Relaxed structures: ZrRhGa

The amount of Sc in ZrRhGa was varied, by putting it in place of one Zr atom in cells of 54, 27 and 18 atoms. In each cell the atoms and the lattice relaxed.

ZrRhGa (P-62m), relaxed in optB86b-vdW (VASP) (doubtful: the cell's symmetry or starting geometry may have kept it from a lower structure):
{"group": "P-62m", "cell": {"a": 7.249, "c": 3.324}, "sites": [["Ga", "3g", 0, 0.2728, 0.5], ["Rh", "1a", 0, 0, 0], ["Rh", "2d", "1/3", "2/3", 0.5], ["Zr", "3f", 0, 0.6068, 0]]}

ZrRhGa (P-62m), relaxed in HSEsol (our DFT code) (doubtful: the cell's symmetry or starting geometry may have kept it from a lower structure):
{"group": "P-62m", "cell": {"a": 7.235, "c": 3.244}, "sites": [["Ga", "3g", 0, 0.2732, 0.5], ["Rh", "1a", 0, 0, 0], ["Rh", "2d", "1/3", "2/3", 0.5], ["Zr", "3f", 0, 0.607, 0]]}

Sc substituting for Zr in ZrRhGa (P-62m), 5.56% Sc, relaxed in r2SCAN (our DFT code) (doubtful: the cells may differ in a second way, such as a distortion that only some of them made, so their differences needn't come from the stated change):
54
Lattice="7.2172 -0.0005 6.7265 -3.6092 6.2513 6.7267 -3.6081 -6.2505 6.7265" pbc="T T T"
Rh -0.004 0.007 0.264
Rh -0.001 0.001 3.365
Ga -1.007 -1.758 4.952
Ga 2.026 -0.007 4.952
Ga -1.014 1.757 4.952
Rh 0.002 -0.003 6.464
Zr 1.4 -2.425 6.698
Zr -2.788 -0.009 6.696
Zr 1.402 2.41 6.696
Zr -2.173 -3.757 6.76
Zr 4.34 0.003 6.76
Zr -2.17 3.758 6.756
Rh -0.006 -4.125 8.415
Rh -3.552 -2.066 8.408
Rh 3.576 -2.058 8.415
Ga -0.888 -1.555 8.43
Ga 1.791 -0.008 8.43
Ga -0.899 1.557 8.429
Rh 3.565 2.043 8.408
Rh -3.57 2.069 8.408
Rh -0.007 4.126 8.408
Zr -2.163 -3.747 10.09
Zr 1.44 -2.494 10.142
Zr -2.877 -0.006 10.119
Zr 4.326 0 10.09
Zr 1.444 2.489 10.119
Zr -2.166 3.751 10.081
Rh 0.001 -0.003 10.354
Ga 2.702 -4.681 11.804
Rh 0.03 -4.196 11.773
Rh -3.642 -2.057 11.77
Rh 3.619 -2.124 11.773
Ga -5.426 -0.003 11.789
Ga -1.01 1.75 11.833
Rh -3.645 2.053 11.764
Rh 3.603 2.125 11.77
Rh 0.044 4.183 11.764
Ga 2.715 4.698 11.789
Ga -0.999 -1.746 11.858
Ga 2.011 -0.008 11.858
Zr -2.896 0.003 13.447
Zr 1.445 2.51 13.447
Sc 1.437 -2.489 13.45
Rh -0.018 0.032 13.457
Ga -1.007 -1.757 15.031
Ga 2.025 -0.007 15.031
Ga -1.017 1.761 15.054
Ga 2.594 -4.492 15.199
Ga -5.204 0 15.208
Ga 2.602 4.507 15.208
Rh 0.001 -0.001 16.552
Zr 1.394 -2.414 16.77
Zr -2.784 0 16.784
Zr 1.392 2.411 16.784

Sc substituting for Zr in ZrRhGa (P-62m), 5.56% Sc, relaxed in PBEsol (our DFT code) (doubtful: the cells may differ in a second way, such as a distortion that only some of them made, so their differences needn't come from the stated change):
54
Lattice="7.1789 -0.0003 6.6586 -3.5898 6.2178 6.6587 -3.5892 -6.2173 6.6586" pbc="T T T"
Rh -0.003 0.005 0.256
Rh -0.001 0.002 3.331
Ga -1.006 -1.755 4.903
Ga 2.023 -0.006 4.903
Ga -1.013 1.754 4.904
Rh 0.002 -0.003 6.402
Zr 1.39 -2.407 6.629
Zr -2.768 -0.008 6.628
Zr 1.391 2.393 6.628
Zr -2.163 -3.743 6.692
Zr 4.323 0.002 6.692
Zr -2.162 3.744 6.689
Rh -0.005 -4.102 8.331
Rh -3.534 -2.055 8.321
Rh 3.555 -2.047 8.331
Ga -0.89 -1.558 8.346
Ga 1.794 -0.008 8.346
Ga -0.9 1.559 8.344
Rh 3.547 2.033 8.321
Rh -3.551 2.057 8.324
Rh -0.006 4.104 8.324
Zr -2.157 -3.734 9.989
Zr 1.429 -2.475 10.041
Zr -2.855 -0.006 10.018
Zr 4.312 0.001 9.989
Zr 1.433 2.469 10.018
Zr -2.159 3.74 9.98
Rh 0.001 -0.002 10.247
Rh -3.626 2.042 11.645
Rh 0.044 4.161 11.645
Ga 2.683 -4.646 11.683
Rh 0.031 -4.173 11.656
Rh 3.599 -2.113 11.656
Rh -3.624 -2.047 11.652
Ga -0.998 -1.744 11.738
Ga -5.384 -0.003 11.67
Ga 2.01 -0.008 11.738
Ga -1.009 1.748 11.713
Rh 3.585 2.115 11.652
Ga 2.694 4.662 11.67
Sc 1.426 -2.47 13.314
Zr -2.872 0.004 13.311
Rh -0.017 0.03 13.321
Zr 1.432 2.489 13.311
Ga -1.006 -1.755 14.88
Ga 2.023 -0.007 14.88
Ga -1.015 1.758 14.902
Ga 2.576 -4.463 15.043
Ga -5.168 0.001 15.053
Ga 2.583 4.476 15.053
Rh 0.001 -0.002 16.387
Zr 1.385 -2.398 16.599
Zr -2.765 0 16.613
Zr 1.383 2.395 16.613

Sc substituting for Zr in ZrRhGa (P-62m), 5.56% Sc, relaxed in HSE06 (our DFT code) (doubtful: the cells may differ in a second way, such as a distortion that only some of them made, so their differences needn't come from the stated change):
54
Lattice="7.2162 -0.0001 6.6888 -3.6081 6.2494 6.6887 -3.608 -6.2494 6.6888" pbc="T T T"
Rh -0.004 0.007 0.266
Rh -0.001 0.001 3.348
Ga -1.001 -1.752 4.923
Ga 2.018 -0.009 4.923
Ga -1.01 1.75 4.924
Rh 0.002 -0.003 6.429
Zr -2.166 -3.745 6.722
Zr 1.402 -2.429 6.661
Zr -2.787 -0.011 6.657
Zr 4.327 0.003 6.722
Zr 1.403 2.408 6.657
Zr -2.163 3.747 6.717
Rh -0.003 -4.127 8.37
Rh -3.551 -2.063 8.361
Rh 3.575 -2.061 8.37
Ga -0.885 -1.551 8.385
Ga 1.786 -0.01 8.385
Ga -0.896 1.553 8.383
Rh 3.562 2.043 8.361
Rh -3.571 2.068 8.36
Rh -0.005 4.126 8.36
Zr -2.159 -3.738 10.033
Zr 4.317 0 10.033
Zr -2.16 3.741 10.023
Zr 1.446 -2.505 10.085
Zr -2.889 -0.006 10.062
Zr 1.449 2.499 10.062
Rh 0.002 -0.003 10.298
Ga 2.704 -4.684 11.741
Rh 0.025 -4.199 11.706
Rh -3.643 -2.06 11.703
Rh 3.624 -2.121 11.706
Ga -5.43 -0.003 11.725
Rh -3.644 2.054 11.697
Rh 3.605 2.125 11.703
Rh 0.043 4.183 11.697
Ga 2.718 4.701 11.725
Ga -0.998 -1.738 11.789
Ga 2.004 -0.005 11.789
Ga -1.006 1.742 11.765
Sc 1.439 -2.492 13.373
Zr -2.907 0.003 13.371
Rh -0.018 0.032 13.381
Zr 1.451 2.519 13.371
Ga -1.006 -1.749 14.946
Ga 2.018 -0.004 14.946
Ga -1.012 1.753 14.969
Ga 2.597 -4.498 15.113
Ga -5.211 0 15.123
Ga 2.606 4.513 15.123
Rh 0.001 -0.002 16.461
Zr 1.394 -2.414 16.675
Zr -2.785 -0.002 16.689
Zr 1.394 2.411 16.689

Sc substituting for Zr in ZrRhGa (P-62m), 5.56% Sc, relaxed in HSEsol (our DFT code) (doubtful: the cells may differ in a second way, such as a distortion that only some of them made, so their differences needn't come from the stated change):
54
Lattice="7.1615 -0.0003 6.6299 -3.5811 6.2026 6.6299 -3.5805 -6.2023 6.6299" pbc="T T T"
Rh -0.003 0.005 0.265
Rh -0.001 0.002 3.318
Ga -0.995 -1.74 4.878
Ga 2.005 -0.008 4.878
Ga -1.004 1.739 4.878
Rh 0.002 -0.003 6.367
Zr 1.39 -2.408 6.601
Zr -2.763 -0.01 6.597
Zr 1.39 2.388 6.597
Zr -2.149 -3.718 6.663
Zr 4.295 0.002 6.663
Zr -2.147 3.719 6.659
Rh -0.004 -4.095 8.297
Rh -3.524 -2.048 8.285
Rh 3.548 -2.044 8.297
Ga -0.877 -1.538 8.312
Ga 1.77 -0.009 8.312
Ga -0.889 1.539 8.31
Rh 3.536 2.028 8.285
Rh -3.544 2.052 8.287
Rh -0.005 4.095 8.287
Zr -2.143 -3.71 9.945
Zr 4.285 0.001 9.945
Zr -2.145 3.715 9.936
Zr 1.434 -2.484 9.998
Zr -2.865 -0.006 9.974
Zr 1.438 2.478 9.974
Rh 0.002 -0.003 10.213
Ga 2.684 -4.649 11.638
Rh 0.026 -4.167 11.605
Rh 3.595 -2.106 11.605
Rh -3.616 -2.044 11.601
Ga -5.389 -0.003 11.622
Rh -3.617 2.038 11.594
Rh 3.578 2.109 11.601
Rh 0.044 4.152 11.594
Ga 2.698 4.666 11.622
Ga -0.991 -1.727 11.689
Ga 1.991 -0.006 11.689
Ga -0.999 1.731 11.664
Sc 1.427 -2.472 13.256
Zr -2.883 0.004 13.254
Rh -0.018 0.031 13.265
Zr 1.438 2.498 13.254
Ga -0.999 -1.739 14.812
Ga 2.006 -0.004 14.812
Ga -1.006 1.743 14.835
Ga 2.577 -4.464 14.979
Ga -5.171 0 14.991
Ga 2.585 4.478 14.991
Rh 0.001 -0.002 16.312
Zr 1.382 -2.394 16.526
Zr -2.761 -0.001 16.541
Zr 1.382 2.391 16.541

Sc substituting for Zr in ZrRhGa (P-62m), 11.1% Sc, relaxed in r2SCAN (our DFT code) (doubtful: the cells may differ in a second way, such as a distortion that only some of them made, so their differences needn't come from the stated change):
27
Lattice="7.2015 -0.0004 3.3778 -3.6005 6.2363 3.3767 -3.6004 -6.2368 3.3778" pbc="T T T"
Ga -0.877 -1.542 1.67
Ga 1.774 -0.011 1.67
Ga -0.9 1.559 1.658
Zr -2.158 -3.744 3.346
Zr 4.321 -0.003 3.346
Zr -2.159 3.739 3.328
Zr 1.404 -2.432 3.42
Zr -2.79 -0.011 3.41
Zr 1.405 2.411 3.41
Rh 0.004 -0.007 3.642
Ga 2.589 -4.484 5.015
Ga -5.202 -0.008 4.979
Ga 2.608 4.501 4.979
Rh -0.044 -4.201 5.076
Rh -3.59 -2.119 5.066
Rh 3.66 -2.063 5.076
Ga -1.011 1.751 5.146
Rh 3.63 2.05 5.066
Rh -3.605 2.12 5.06
Rh -0.034 4.182 5.06
Ga -0.995 -1.75 5.17
Ga 2.013 -0.013 5.17
Sc 1.438 -2.49 6.763
Zr -2.905 0.002 6.757
Rh -0.018 0.031 6.751
Zr 1.451 2.517 6.757
Rh -0.001 0.002 9.866

Sc substituting for Zr in ZrRhGa (P-62m), 11.1% Sc, relaxed in PBEsol (our DFT code) (doubtful: the cells may differ in a second way, such as a distortion that only some of them made, so their differences needn't come from the stated change):
27
Lattice="7.1661 -0.0001 3.3415 -3.5827 6.2054 3.3403 -3.5829 -6.2061 3.3415" pbc="T T T"
Ga -0.901 1.561 1.64
Ga -0.881 -1.546 1.653
Ga 1.779 -0.01 1.653
Zr -2.151 -3.734 3.31
Zr 4.309 -0.005 3.31
Zr -2.153 3.729 3.29
Zr 1.394 -2.414 3.383
Zr -2.768 -0.009 3.374
Zr 1.392 2.393 3.374
Rh 0.005 -0.008 3.6
Ga -5.166 -0.006 4.925
Ga 2.589 4.471 4.925
Ga 2.572 -4.454 4.963
Rh -0.044 -4.18 5.024
Rh -3.573 -2.109 5.01
Rh 3.642 -2.052 5.024
Rh 3.613 2.04 5.01
Rh -3.586 2.112 5.004
Rh -0.036 4.161 5.004
Ga -0.995 -1.748 5.115
Ga 2.012 -0.012 5.115
Ga -1.01 1.749 5.089
Sc 1.426 -2.47 6.69
Zr -2.881 0.004 6.683
Rh -0.018 0.031 6.681
Zr 1.437 2.497 6.683
Rh 0 0 9.763

Sc substituting for Zr in ZrRhGa (P-62m), 11.1% Sc, relaxed in HSE06 (our DFT code) (doubtful: the cells may differ in a second way, such as a distortion that only some of them made, so their differences needn't come from the stated change):
27
Lattice="7.199 0.0001 3.3628 -3.5988 6.2334 3.3616 -3.5996 -6.2345 3.3628" pbc="T T T"
Ga -0.898 1.555 1.647
Ga -0.873 -1.538 1.662
Ga 1.769 -0.013 1.662
Zr -2.151 -3.732 3.331
Zr 4.308 -0.003 3.331
Zr -2.151 3.726 3.313
Zr 1.408 -2.439 3.403
Zr -2.792 -0.014 3.395
Zr 1.408 2.411 3.395
Rh 0.004 -0.008 3.623
Ga 2.592 -4.489 4.998
Rh -3.584 -2.116 5.044
Ga -5.208 -0.005 4.959
Rh 3.624 2.046 5.044
Rh -3.6 2.117 5.035
Rh -0.034 4.176 5.035
Ga 2.608 4.508 4.959
Rh -0.047 -4.199 5.055
Rh 3.66 -2.059 5.055
Ga -0.992 -1.74 5.145
Ga 2.003 -0.011 5.145
Ga -1.005 1.741 5.119
Sc 1.439 -2.493 6.736
Zr -2.92 0.002 6.728
Rh -0.019 0.033 6.722
Zr 1.458 2.53 6.728
Rh -0.001 0.002 9.82

Sc substituting for Zr in ZrRhGa (P-62m), 11.1% Sc, relaxed in HSEsol (our DFT code) (doubtful: the cells may differ in a second way, such as a distortion that only some of them made, so their differences needn't come from the stated change):
27
Lattice="7.1443 -0.0004 3.3326 -3.572 6.1868 3.3315 -3.5718 -6.1874 3.3326" pbc="T T T"
Ga -0.864 -1.524 1.647
Ga 1.752 -0.014 1.647
Ga -0.89 1.541 1.63
Zr -2.134 -3.707 3.301
Zr 4.277 -0.005 3.301
Zr -2.136 3.7 3.281
Zr 1.396 -2.417 3.375
Zr -2.766 -0.013 3.366
Zr 1.394 2.389 3.366
Rh 0.004 -0.007 3.598
Ga -5.165 -0.005 4.909
Ga 2.587 4.471 4.909
Ga 2.571 -4.452 4.952
Rh -0.047 -4.168 5.013
Rh -3.557 -2.101 4.996
Rh 3.633 -2.044 5.013
Rh 3.598 2.031 4.996
Rh -3.573 2.103 4.989
Rh -0.035 4.146 4.989
Ga -0.986 -1.731 5.104
Ga 1.992 -0.011 5.104
Ga -1 1.732 5.077
Sc 1.428 -2.473 6.675
Zr -2.897 0.004 6.667
Rh -0.019 0.033 6.661
Zr 1.445 2.51 6.667
Rh 0 0.001 9.725

Sc substituting for Zr in ZrRhGa (P-62m), 16.7% Sc, relaxed in r2SCAN (our DFT code) (doubtful: the cell's symmetry or starting geometry may have kept it from a lower structure):
{"group": "Amm2", "cell": {"a": 6.828, "b": 12.426, "c": 7.164}, "sites": [["Ga", "4c", 0.2514, 0, 0.7304], ["Ga", "8f", 0.2483, 0.1325, 0.1346], ["Rh", "2a", 0, 0, 0.9937], ["Rh", "2b", 0.5, 0, 0.0021], ["Rh", "8f", 0.2512, 0.1677, 0.5013], ["Sc", "2a", 0, 0, 0.3988], ["Zr", "2b", 0.5, 0, 0.3992], ["Zr", "4d", 0, 0.2009, 0.7994], ["Zr", "4e", 0.5, 0.2, 0.8015]]}

Sc substituting for Zr in ZrRhGa (P-62m), 16.7% Sc, relaxed in PBEsol (our DFT code) (doubtful: the cell's symmetry or starting geometry may have kept it from a lower structure):
{"group": "Amm2", "cell": {"a": 6.752, "b": 12.367, "c": 7.129}, "sites": [["Ga", "4c", 0.2513, 0, 0.7293], ["Ga", "8f", 0.2483, 0.1333, 0.1351], ["Rh", "2a", 0, 0, 0.9944], ["Rh", "2b", 0.5, 0, 0.002], ["Rh", "8f", 0.251, 0.1676, 0.5012], ["Sc", "2a", 0, 0, 0.3977], ["Zr", "2b", 0.5, 0, 0.3984], ["Zr", "4d", 0, 0.2002, 0.7999], ["Zr", "4e", 0.5, 0.1994, 0.8019]]}

Sc substituting for Zr in ZrRhGa (P-62m), 16.7% Sc, relaxed in optB86b-vdW (VASP) (doubtful: the cell's symmetry or starting geometry may have kept it from a lower structure):
{"group": "Amm2", "cell": {"a": 6.797, "b": 12.433, "c": 7.167}, "sites": [["Ga", "4c", 0.2511, 0, 0.729], ["Ga", "8f", 0.2483, 0.1334, 0.1353], ["Rh", "2a", 0, 0, 0.9946], ["Rh", "2b", 0.5, 0, 0.0019], ["Rh", "8f", 0.2508, 0.1676, 0.5012], ["Sc", "2a", 0, 0, 0.3973], ["Zr", "2b", 0.5, 0, 0.398], ["Zr", "4d", 0, 0.2, 0.8002], ["Zr", "4e", 0.5, 0.1992, 0.802]]}

Sc substituting for Zr in ZrRhGa (P-62m), 16.7% Sc, relaxed in HSE06 (our DFT code) (doubtful: the cell's symmetry or starting geometry may have kept it from a lower structure):
{"group": "Amm2", "cell": {"a": 6.804, "b": 12.422, "c": 7.158}, "sites": [["Ga", "4c", 0.2515, 0, 0.7314], ["Ga", "8f", 0.2487, 0.132, 0.1339], ["Rh", "2a", 0, 0, 0.993], ["Rh", "2b", 0.5, 0, 0.0021], ["Rh", "8f", 0.2516, 0.168, 0.5015], ["Sc", "2a", 0, 0, 0.3998], ["Zr", "2b", 0.5, 0, 0.4005], ["Zr", "4d", 0, 0.2021, 0.7987], ["Zr", "4e", 0.5, 0.2008, 0.8014]]}

Sc substituting for Zr in ZrRhGa (P-62m), 16.7% Sc, relaxed in HSEsol (our DFT code) (doubtful: the cell's symmetry or starting geometry may have kept it from a lower structure):
{"group": "Amm2", "cell": {"a": 6.739, "b": 12.33, "c": 7.105}, "sites": [["Ga", "4c", 0.2514, 0, 0.7311], ["Ga", "8f", 0.2486, 0.1321, 0.1341], ["Rh", "2a", 0, 0, 0.9933], ["Rh", "2b", 0.5, 0, 0.0019], ["Rh", "8f", 0.2513, 0.1679, 0.5015], ["Sc", "2a", 0, 0, 0.3995], ["Zr", "2b", 0.5, 0, 0.4003], ["Zr", "4d", 0, 0.2019, 0.7988], ["Zr", "4e", 0.5, 0.2007, 0.8014]]}
